Relaxed structures: SnGe11Si4

One point defect at a time was put into SnGe11Si4: Si vacancy (site 1 of 4); Ge vacancy (site 7 of 11). The perfect cell has 32 atoms. Its lattice was held, and the atoms relaxed.

SnGe11Si4 (P1), relaxed in r2SCAN:
32
Lattice="0 7.9924 0 1.7634 -3.9962 -6.696 -13.5964 1.9981 -0.0042" pbc="T T T"
Ge -10.666 1.998 -6.383
Ge -10.666 5.994 -6.383
Si -3.164 0 -5.604
Si -3.164 3.996 -5.604
Ge -6.627 1.998 -5.26
Ge -6.627 5.994 -5.26
Ge -10.14 0 -5.023
Si -0.853 0 -4.996
Ge -10.14 3.996 -5.023
Si -0.853 3.996 -4.996
Ge -4.23 -1.998 -4.719
Ge -4.23 1.998 -4.719
Ge -7.72 0 -4.409
Ge -7.72 3.996 -4.409
Ge -0.317 -1.998 -3.721
Ge -0.317 1.998 -3.721
Si -11.599 0 -3.062
Si -11.599 3.996 -3.062
Ge -4.025 1.998 -2.26
Ge -4.025 5.994 -2.26
Ge -7.425 0 -2.03
Ge -7.425 3.996 -2.03
Si -11.219 1.998 -1.792
Si -11.219 5.994 -1.792
Ge -1.645 1.998 -1.634
Ge -1.645 5.994 -1.634
Ge -5.099 3.996 -1.322
Ge -5.099 7.992 -1.322
Sn -8.721 1.998 -1.118
Sn -8.721 5.994 -1.118
Ge -1.212 3.996 -0.268
Ge -1.212 7.992 -0.268

A neutral Si vacancy (site 1 of 4) in SnGe11Si4 (P1), 32-atom cell, relaxed in r2SCAN:
31
Lattice="0 7.9924 0 1.7634 -3.9962 -6.696 -13.5964 1.9981 -0.0042" pbc="T T T"
Ge -10.656 1.995 -6.386
Ge -10.69 5.999 -6.385
Si -3.109 0.001 -5.633
Ge -6.597 1.992 -5.242
Ge -6.593 6.001 -5.247
Si -1.087 3.992 -5.1
Ge -10.151 -0.004 -5.017
Si -0.82 0 -4.999
Ge -10.138 4 -5.036
Ge -4.208 -1.921 -4.684
Ge -4.215 1.909 -4.672
Ge -7.722 -0.003 -4.372
Ge -7.71 4 -4.406
Ge -0.37 -2.054 -3.783
Ge -0.351 2.051 -3.782
Si -11.612 4.011 -3.085
Si -11.639 7.976 -3.087
Ge -3.983 2.005 -2.234
Ge -3.998 5.994 -2.238
Ge -7.337 0.008 -1.976
Ge -7.441 3.989 -2.023
Si -11.263 1.993 -1.815
Si -11.218 5.998 -1.8
Ge -1.605 1.998 -1.648
Ge -1.62 5.995 -1.649
Ge -5.108 3.996 -1.342
Ge -5.006 8 -1.203
Sn -8.745 1.983 -1.117
Sn -8.711 6.01 -1.113
Ge -1.197 3.999 -0.282
Ge -1.264 7.991 -0.25

A neutral Si vacancy (site 1 of 4) in SnGe11Si4 (P1), 32-atom cell, relaxed in PBEsol:
31
Lattice="0 7.9854 0 1.7623 -3.9927 -6.6915 -13.5742 1.9964 -0.0007" pbc="T T T"
Ge -10.638 1.987 -6.373
Ge -10.688 6.001 -6.365
Si -3.131 -0.002 -5.62
Ge -6.542 2.01 -5.239
Ge -6.531 5.98 -5.243
Si -1.17 3.988 -5.115
Ge -10.097 -0.003 -4.996
Si -0.84 0 -5.006
Ge -10.123 3.997 -5.03
Ge -4.123 2.028 -4.724
Ge -4.104 5.931 -4.745
Ge -7.648 -0.003 -4.354
Ge -7.699 4.001 -4.402
Ge -0.394 -2.058 -3.795
Ge -0.377 2.054 -3.791
Si -11.609 4.015 -3.089
Si -11.631 7.962 -3.095
Ge -4.024 6.018 -2.257
Ge -4.008 1.977 -2.248
Ge -7.42 3.979 -2.012
Ge -7.267 0.016 -1.944
Si -11.289 1.991 -1.819
Si -11.214 5.994 -1.798
Ge -1.625 2 -1.651
Ge -1.638 5.985 -1.651
Ge -5.075 3.994 -1.335
Sn -8.766 1.969 -1.113
Sn -8.71 6.017 -1.115
Ge -4.959 7.996 -1.023
Ge -1.2 3.992 -0.28
Ge -1.292 7.986 -0.248

A neutral Ge vacancy (site 7 of 11) in SnGe11Si4 (P1), 32-atom cell, relaxed in r2SCAN:
31
Lattice="0 7.9924 0 1.7634 -3.9962 -6.696 -13.5964 1.9981 -0.0042" pbc="T T T"
Ge -10.997 -2.005 -6.548
Ge -10.627 1.993 -6.376
Si -3.165 0.004 -5.601
Si -3.18 3.994 -5.535
Ge -6.654 1.987 -5.255
Ge -6.61 6.005 -5.253
Ge -10.194 -0.083 -5.111
Ge -10.182 4.069 -5.114
Si -0.843 -0.004 -5.029
Si -0.942 3.991 -4.81
Ge -4.222 -1.975 -4.675
Ge -4.25 1.978 -4.68
Ge -7.765 -0.02 -4.422
Ge -7.748 4.014 -4.438
Ge -0.269 -1.973 -3.727
Ge -0.256 1.966 -3.738
Si -11.552 0.002 -3.093
Si -11.543 3.988 -3.095
Ge -3.954 1.991 -2.219
Ge -3.949 6.009 -2.211
Ge -7.416 3.99 -2.051
Ge -7.424 0.009 -2.033
Si -11.259 1.996 -1.798
Si -11.219 5.991 -1.812
Ge -1.552 1.957 -1.618
Ge -1.548 6.059 -1.592
Ge -5.079 3.998 -1.317
Ge -5.086 7.998 -1.284
Sn -8.749 2.005 -1.109
Sn -8.717 5.99 -1.12
Ge -1.163 3.998 -0.274

A neutral Ge vacancy (site 7 of 11) in SnGe11Si4 (P1), 32-atom cell, relaxed in PBEsol:
31
Lattice="0 7.9854 0 1.7623 -3.9927 -6.6915 -13.5742 1.9964 -0.0007" pbc="T T T"
Ge -11.086 -1.998 -6.595
Ge -10.634 1.994 -6.374
Si -3.138 0.006 -5.586
Si -3.153 3.987 -5.537
Ge -6.63 1.987 -5.238
Ge -6.568 5.999 -5.236
Ge -10.207 -0.1 -5.132
Ge -10.196 4.087 -5.135
Si -0.814 -0.005 -5.024
Si -0.878 3.986 -4.897
Ge -4.176 -1.975 -4.65
Ge -4.217 1.977 -4.654
Ge -7.777 -0.027 -4.439
Ge -7.759 4.02 -4.45
Ge -0.296 -1.98 -3.71
Ge -0.283 1.971 -3.723
Si -11.544 0.001 -3.1
Si -11.538 3.988 -3.105
Ge -3.899 1.969 -2.188
Ge -3.901 6.021 -2.18
Ge -7.379 3.983 -2.054
Ge -7.429 0.012 -2.041
Si -11.272 1.997 -1.808
Si -11.22 5.984 -1.813
Ge -1.49 1.821 -1.524
Ge -1.492 6.183 -1.5
Ge -5.033 3.991 -1.308
Ge -5.097 7.992 -1.283
Sn -8.765 2.012 -1.098
Sn -8.721 5.976 -1.116
Ge -1.186 3.994 -0.312
